Relaxed structures: Hg3ZrS2Cl6

One point defect at a time was put into Hg3ZrS2Cl6: Cl-on-S antisite; Zr vacancy. The perfect cell has 48 atoms. Its lattice was held, and the atoms relaxed.

A neutral Cl-on-S antisite in Hg3ZrS2Cl6 (P21/c), 48-atom cell, spin-polarized, relaxed in PBEsol:
48
Lattice="-6.7385 7.4806 -0.0864 -6.7385 -7.4806 -0.0864 6.5029 0 13.0057" pbc="T T T"
Hg -6.733 -7.404 -0.056
Hg -6.724 -0.12 -0.036
Cl -8.381 2.191 0.82
Cl -9.096 -1.69 0.901
Cl -2.145 -1.853 0.983
Cl -1.819 2.378 0.96
Cl -4.716 -3.937 1.877
Cl -4.817 3.592 2.014
S -5.703 -0.215 2.14
S -5.717 7.281 2.101
Hg -6.893 5.386 3.044
Hg -6.827 -2.087 3.114
Hg -6.753 1.642 3.248
Hg -0.009 1.645 3.277
Cl -9.034 -0.278 4.16
S -7.888 3.52 4.215
S -1.105 3.52 4.285
Cl -2.212 -0.23 4.375
Cl -4.493 -5.485 5.44
Cl -4.577 1.944 5.45
Cl 1.313 -1.318 5.626
Cl -5.283 -1.46 5.651
Hg -6.692 -3.945 6.304
Hg -6.856 3.694 6.373
Zr -3.482 7.401 6.388
Zr -3.468 0.008 6.486
Cl -8.329 1.206 7.203
Cl -2.466 5.322 7.186
Cl -2.339 -1.971 7.417
Cl -1.637 1.44 7.388
S 0.921 -3.58 8.614
Cl 2.077 0.185 8.615
Cl -4.67 0.3 8.565
Cl 1.025 3.664 8.629
Hg -7.281 -1.259 9.139
Hg -0.183 -1.686 9.566
Hg -0.183 -5.279 9.888
Hg -0.086 1.954 9.958
Cl -2.389 -3.396 10.832
S -1.262 0.053 10.804
Cl -2.044 3.891 10.818
S -1.411 -7.002 10.939
Cl -4.667 1.83 11.801
Cl -5.442 -2.22 11.861
Cl 1.692 -2.143 11.875
Cl 1.891 1.866 11.982
Zr -3.504 3.724 12.811
Zr -3.717 -3.601 12.872

A neutral Zr vacancy in Hg3ZrS2Cl6 (P21/c), 48-atom cell, relaxed in PBEsol (doubtful: the cell, or its vacuum, may be too small for this result):
47
Lattice="-6.7385 7.4806 -0.0864 -6.7385 -7.4806 -0.0864 6.5029 0 13.0057" pbc="T T T"
Hg -6.739 0 -0.086
Zr -3.369 -3.74 -0.043
Hg 0 0 0
Zr -3.369 3.74 -0.043
Cl -8.009 2.63 0.542
Cl -9.087 -1.704 0.787
Cl -2.421 -1.641 0.838
Cl -8.296 -5.099 0.866
Cl -4.675 3.542 2.018
S -5.858 -0.107 2.134
S -5.654 7.288 2.051
Cl -4.307 -4.146 2.193
Hg -6.87 5.474 3.023
Hg -7.171 -1.874 3.13
Hg -6.593 -5.756 3.157
Hg -7.134 1.658 3.209
Cl -8.935 -0.074 4.101
S -1.136 3.532 4.222
S -1.27 -3.772 4.26
Cl -2.028 -0.027 4.435
Cl -4.858 1.746 5.344
Cl -4.867 -1.74 5.354
Cl -5.401 5.446 5.679
Cl -5.34 -5.451 5.862
Zr -3.487 0 6.416
Hg -0.118 -3.74 6.46
Hg -0.118 3.74 6.46
Cl -1.634 5.451 6.971
Cl -1.573 -5.446 7.154
Cl -2.116 -1.746 7.488
Cl -2.107 1.74 7.479
Cl -4.946 0.027 8.398
S -5.838 -3.532 8.611
S -5.704 3.772 8.573
Cl 1.961 0.074 8.732
Hg 0.16 -1.658 9.623
Hg 0.197 1.874 9.703
Hg -0.381 5.756 9.676
Hg -0.104 -5.474 9.81
Cl -2.667 4.146 10.64
S -1.116 0.107 10.698
S -1.32 -7.288 10.782
Cl -2.299 -3.542 10.815
Cl -4.553 1.641 11.995
Cl 2.113 1.704 12.046
Cl 1.321 5.099 11.967
Cl 1.035 -2.63 12.291
